Relaxed structures: Ti2CoCu

In Ti2CoCu, every Ti atom was replaced by Nb or Ta. Each began in the structure of Ti2CoCu, and the atoms and the lattice relaxed within its symmetry.

Ti2CoCu (I4/mmm), spin-polarized, relaxed in r2SCAN:
{"group": "I4/mmm", "cell": {"a": 3.859, "c": 14.761}, "sites": [["Co", "4d", 0, 0.5, 0.25], ["Cu", "4e", 0, 0, 0.366], ["Ti", "4c", 0, 0.5, 0], ["Ti", "4e", 0, 0, 0.1529]]}

Ti2CoCu (I4/mmm), spin-polarized, relaxed in r2SCAN+rVV10:
{"group": "I4/mmm", "cell": {"a": 3.846, "c": 14.706}, "sites": [["Co", "4d", 0, 0.5, 0.25], ["Cu", "4e", 0, 0, 0.3659], ["Ti", "4c", 0, 0.5, 0], ["Ti", "4e", 0, 0, 0.1527]]}

Nb2CoCu (I4/mmm), relaxed in PBEsol:
{"group": "I4/mmm", "cell": {"a": 3.797, "c": 15.661}, "sites": [["Co", "4d", 0, 0.5, 0.25], ["Cu", "4e", 0, 0, 0.3611], ["Nb", "4c", 0, 0.5, 0], ["Nb", "4e", 0, 0, 0.1468]]}

Nb2CoCu (I4/mmm), relaxed in r2SCAN+rVV10:
{"group": "I4/mmm", "cell": {"a": 3.81, "c": 15.727}, "sites": [["Co", "4d", 0, 0.5, 0.25], ["Cu", "4e", 0, 0, 0.3607], ["Nb", "4c", 0, 0.5, 0], ["Nb", "4e", 0, 0, 0.1478]]}

Ta2CoCu (I4/mmm), relaxed in PBEsol:
{"group": "I4/mmm", "cell": {"a": 3.82, "c": 15.539}, "sites": [["Co", "4d", 0, 0.5, 0.25], ["Cu", "4e", 0, 0, 0.3622], ["Ta", "4c", 0, 0.5, 0], ["Ta", "4e", 0, 0, 0.1472]]}

Ta2CoCu (I4/mmm), relaxed in r2SCAN+rVV10:
{"group": "I4/mmm", "cell": {"a": 3.831, "c": 15.542}, "sites": [["Co", "4d", 0, 0.5, 0.25], ["Cu", "4e", 0, 0, 0.3622], ["Ta", "4c", 0, 0.5, 0], ["Ta", "4e", 0, 0, 0.1481]]}

Ta2CoCu (I4/mmm), relaxed in HSE06:
{"group": "I4/mmm", "cell": {"a": 3.849, "c": 15.624}, "sites": [["Co", "4d", 0, 0.5, 0.25], ["Cu", "4e", 0, 0, 0.3631], ["Ta", "4c", 0, 0.5, 0], ["Ta", "4e", 0, 0, 0.1511]]}

Ta2CoCu (I4/mmm), relaxed in HSE12:
{"group": "I4/mmm", "cell": {"a": 3.856, "c": 15.553}, "sites": [["Co", "4d", 0, 0.5, 0.25], ["Cu", "4e", 0, 0, 0.3631], ["Ta", "4c", 0, 0.5, 0], ["Ta", "4e", 0, 0, 0.1518]]}
